Relaxed structures: Cd2GeSe4

In Cd2GeSe4, every Se atom was replaced by S or Te. Each began in the structure of Cd2GeSe4, and the atoms and the lattice relaxed within its symmetry.

Cd2GeSe4 (I-4), relaxed in LDA (VASP):
{"group": "I-4", "cell": {"a": 5.627, "c": 11.094}, "sites": [["Cd", "2a", 0, 0, 0], ["Cd", "2d", 0, 0.5, 0.75], ["Ge", "2b", 0, 0, 0.5], ["Se", "8g", 0.1931, 0.2653, 0.3654]]}

Cd2GeSe4 (I-4), relaxed in WC (SIESTA):
{"group": "I-4", "cell": {"a": 5.723, "c": 11.163}, "sites": [["Cd", "2a", 0, 0, 0], ["Cd", "2d", 0, 0.5, 0.75], ["Ge", "2b", 0, 0, 0.5], ["Se", "8g", 0.1928, 0.2672, 0.364]]}

Cd2GeS4 (I-4), relaxed in PBEsol (our DFT code):
{"group": "I-4", "cell": {"a": 5.432, "c": 10.921}, "sites": [["Cd", "2a", 0, 0, 0], ["Cd", "2d", 0, 0.5, 0.75], ["Ge", "2b", 0, 0, 0.5], ["S", "8g", 0.1976, 0.2536, 0.372]]}

Cd2GeS4 (I-4), relaxed in r2SCAN (our DFT code):
{"group": "I-4", "cell": {"a": 5.496, "c": 11.099}, "sites": [["Cd", "2a", 0, 0, 0], ["Cd", "2d", 0, 0.5, 0.75], ["Ge", "2b", 0, 0, 0.5], ["S", "8g", 0.2006, 0.2468, 0.3752]]}

Cd2GeS4 (I-4), relaxed in LDA (VASP):
{"group": "I-4", "cell": {"a": 5.377, "c": 10.716}, "sites": [["Cd", "2a", 0, 0, 0], ["Cd", "2d", 0, 0.5, 0.75], ["Ge", "2b", 0, 0, 0.5], ["S", "8g", 0.1943, 0.2575, 0.37]]}

Cd2GeTe4 (I-4), relaxed in PBEsol (our DFT code):
{"group": "I-4", "cell": {"a": 6.109, "c": 11.986}, "sites": [["Cd", "2a", 0, 0, 0], ["Cd", "2d", 0, 0.5, 0.75], ["Ge", "2b", 0, 0, 0.5], ["Te", "8g", 0.1987, 0.2678, 0.3632]]}

Cd2GeTe4 (I-4), relaxed in r2SCAN (our DFT code):
{"group": "I-4", "cell": {"a": 6.195, "c": 12.32}, "sites": [["Cd", "2a", 0, 0, 0], ["Cd", "2d", 0, 0.5, 0.75], ["Ge", "2b", 0, 0, 0.5], ["Te", "8g", 0.2034, 0.2594, 0.3677]]}

Cd2GeTe4 (I-4), relaxed in LDA (VASP):
{"group": "I-4", "cell": {"a": 6.052, "c": 11.857}, "sites": [["Cd", "2a", 0, 0, 0], ["Cd", "2d", 0, 0.5, 0.75], ["Ge", "2b", 0, 0, 0.5], ["Te", "8g", 0.1985, 0.2698, 0.3622]]}

Cd2GeTe4 (I-4), relaxed in WC (SIESTA):
{"group": "I-4", "cell": {"a": 6.151, "c": 11.918}, "sites": [["Cd", "2a", 0, 0, 0], ["Cd", "2d", 0, 0.5, 0.75], ["Ge", "2b", 0, 0, 0.5], ["Te", "8g", 0.1977, 0.2713, 0.361]]}

Cd2GeS4 (I-4), held on the lattice of Cd2GeSe4, relaxed in HSE06 (our DFT code):
{"group": "I-4", "cell": {"a": 5.753, "c": 11.597}, "sites": [["Cd", "2a", 0, 0, 0], ["Cd", "2d", 0, 0.5, 0.75], ["Ge", "2b", 0, 0, 0.5], ["S", "8g", 0.2183, 0.2256, 0.384]]}

Cd2GeS4 (I-4), held on the lattice of Cd2GeSe4, relaxed in PBEsol (our DFT code):
{"group": "I-4", "cell": {"a": 5.682, "c": 11.258}, "sites": [["Cd", "2a", 0, 0, 0], ["Cd", "2d", 0, 0.5, 0.75], ["Ge", "2b", 0, 0, 0.5], ["S", "8g", 0.2128, 0.2356, 0.3791]]}

Cd2GeS4 (I-4), held on the lattice of Cd2GeSe4, relaxed in r2SCAN (our DFT code):
{"group": "I-4", "cell": {"a": 5.75, "c": 11.492}, "sites": [["Cd", "2a", 0, 0, 0], ["Cd", "2d", 0, 0.5, 0.75], ["Ge", "2b", 0, 0, 0.5], ["S", "8g", 0.2153, 0.2287, 0.3823]]}

Cd2GeS4 (I-4), held on the lattice of Cd2GeSe4, relaxed in LDA (VASP):
{"group": "I-4", "cell": {"a": 5.628, "c": 11.094}, "sites": [["Cd", "2a", 0, 0, 0], ["Cd", "2d", 0, 0.5, 0.75], ["Ge", "2b", 0, 0, 0.5], ["S", "8g", 0.2102, 0.2392, 0.3774]]}
